Relaxed structures: CoCu3Al6

A uniaxial stress strained CoCu3Al6 along [1-100]. Positive strain is tensile. The atoms and the rest of the lattice relaxed, so that the only stress is the imposed one.

CoCu3Al6 (P3m1), -0.5% uniaxial strain along [1-100], relaxed in r2SCAN (VASP):
{"group": "Cm", "cell": {"a": 7.03, "b": 4.086, "c": 9.83, "beta": 90.01}, "sites": [["Al", "2a", 0.1666, 0.5, 0.5742], ["Al", "2a", 0.1668, 0.5, 0.0429], ["Al", "2a", 0.3334, 0, 0.8992], ["Al", "2a", 0.3341, 0, 0.3929], ["Al", "2a", 0.4991, 0.5, 0.7582], ["Al", "2a", 0.4996, 0.5, 0.2419], ["Co", "2a", 0.0003, 0, 0], ["Cu", "2a", 0.0005, 0, 0.4956], ["Cu", "2a", 0.3327, 0, 0.6463], ["Cu", "2a", 0.3335, 0, 0.1463]]}

CoCu3Al6 (P3m1), -0.5% uniaxial strain along [1-100], relaxed in PBEsol (VASP):
{"group": "Cm", "cell": {"a": 7.03, "b": 4.087, "c": 9.827, "beta": 90.02}, "sites": [["Al", "2a", 0.1666, 0.5, 0.5745], ["Al", "2a", 0.1668, 0.5, 0.0434], ["Al", "2a", 0.3334, 0, 0.8986], ["Al", "2a", 0.3342, 0, 0.3924], ["Al", "2a", 0.4991, 0.5, 0.7583], ["Al", "2a", 0.4996, 0.5, 0.2424], ["Co", "2a", 0.0003, 0, 0.0002], ["Cu", "2a", 0.0005, 0, 0.4965], ["Cu", "2a", 0.3326, 0, 0.6456], ["Cu", "2a", 0.3335, 0, 0.1457]]}

CoCu3Al6 (P3m1), -1% uniaxial strain along [1-100], relaxed in r2SCAN (VASP):
{"group": "Cm", "cell": {"a": 6.995, "b": 4.093, "c": 9.835, "beta": 90.03}, "sites": [["Al", "2a", 0.1666, 0.5, 0.5742], ["Al", "2a", 0.1669, 0.5, 0.043], ["Al", "2a", 0.3335, 0, 0.8991], ["Al", "2a", 0.3349, 0, 0.3929], ["Al", "2a", 0.4983, 0.5, 0.7581], ["Al", "2a", 0.4992, 0.5, 0.242], ["Co", "2a", 0.0005, 0, 0.9999], ["Cu", "2a", 0.001, 0, 0.4954], ["Cu", "2a", 0.3322, 0, 0.6464], ["Cu", "2a", 0.3336, 0, 0.1464]]}

CoCu3Al6 (P3m1), -1% uniaxial strain along [1-100], relaxed in PBEsol (VASP):
{"group": "Cm", "cell": {"a": 6.995, "b": 4.095, "c": 9.832, "beta": 90.03}, "sites": [["Al", "2a", 0.1666, 0.5, 0.5745], ["Al", "2a", 0.1669, 0.5, 0.0436], ["Al", "2a", 0.3336, 0, 0.8986], ["Al", "2a", 0.335, 0, 0.3924], ["Al", "2a", 0.4982, 0.5, 0.7582], ["Al", "2a", 0.4991, 0.5, 0.2424], ["Co", "2a", 0.0007, 0, 0.0002], ["Cu", "2a", 0.001, 0, 0.4963], ["Cu", "2a", 0.3319, 0, 0.6457], ["Cu", "2a", 0.3336, 0, 0.1457]]}

CoCu3Al6 (P3m1), -1.5% uniaxial strain along [1-100], relaxed in r2SCAN (VASP):
{"group": "Cm", "cell": {"a": 6.96, "b": 4.1, "c": 9.84, "beta": 90.05}, "sites": [["Al", "2a", 0.1666, 0.5, 0.5743], ["Al", "2a", 0.167, 0.5, 0.0432], ["Al", "2a", 0.3336, 0, 0.8991], ["Al", "2a", 0.3357, 0, 0.393], ["Al", "2a", 0.4974, 0.5, 0.758], ["Al", "2a", 0.4988, 0.5, 0.242], ["Co", "2a", 0.0008, 0, 0.9999], ["Cu", "2a", 0.0014, 0, 0.4953], ["Cu", "2a", 0.3316, 0, 0.6464], ["Cu", "2a", 0.3338, 0, 0.1464]]}

CoCu3Al6 (P3m1), -1.5% uniaxial strain along [1-100], relaxed in PBEsol (VASP):
{"group": "Cm", "cell": {"a": 6.959, "b": 4.102, "c": 9.838, "beta": 90.05}, "sites": [["Al", "2a", 0.1665, 0.5, 0.5745], ["Al", "2a", 0.1671, 0.5, 0.0437], ["Al", "2a", 0.3338, 0, 0.8985], ["Al", "2a", 0.3359, 0, 0.3924], ["Al", "2a", 0.4973, 0.5, 0.7582], ["Al", "2a", 0.4987, 0.5, 0.2424], ["Co", "2a", 0.001, 0, 0.0001], ["Cu", "2a", 0.0015, 0, 0.4962], ["Cu", "2a", 0.3313, 0, 0.6458], ["Cu", "2a", 0.3337, 0, 0.1457]]}

CoCu3Al6 (P3m1), -1.5% uniaxial strain along [1-100], other dimensions held, relaxed in r2SCAN (VASP):
{"group": "Cm", "cell": {"a": 6.96, "b": 4.079, "c": 9.826, "beta": 90.0}, "sites": [["Al", "2a", 0.1666, 0.5, 0.5742], ["Al", "2a", 0.1669, 0.5, 0.0434], ["Al", "2a", 0.3336, 0, 0.899], ["Al", "2a", 0.3351, 0, 0.3929], ["Al", "2a", 0.4981, 0.5, 0.7579], ["Al", "2a", 0.499, 0.5, 0.2421], ["Co", "2a", 0.0006, 0, 0.9998], ["Cu", "2a", 0.001, 0, 0.4953], ["Cu", "2a", 0.332, 0, 0.6464], ["Cu", "2a", 0.3336, 0, 0.1464]]}

CoCu3Al6 (P3m1), -1.5% uniaxial strain along [1-100], other dimensions held, relaxed in PBEsol (VASP):
{"group": "Cm", "cell": {"a": 6.959, "b": 4.079, "c": 9.822, "beta": 90.0}, "sites": [["Al", "2a", 0.1665, 0.5, 0.5745], ["Al", "2a", 0.1669, 0.5, 0.0439], ["Al", "2a", 0.3337, 0, 0.8985], ["Al", "2a", 0.3352, 0, 0.3924], ["Al", "2a", 0.498, 0.5, 0.7581], ["Al", "2a", 0.499, 0.5, 0.2425], ["Co", "2a", 0.0008, 0, 0.0001], ["Cu", "2a", 0.0011, 0, 0.4961], ["Cu", "2a", 0.3318, 0, 0.6458], ["Cu", "2a", 0.3336, 0, 0.1457]]}
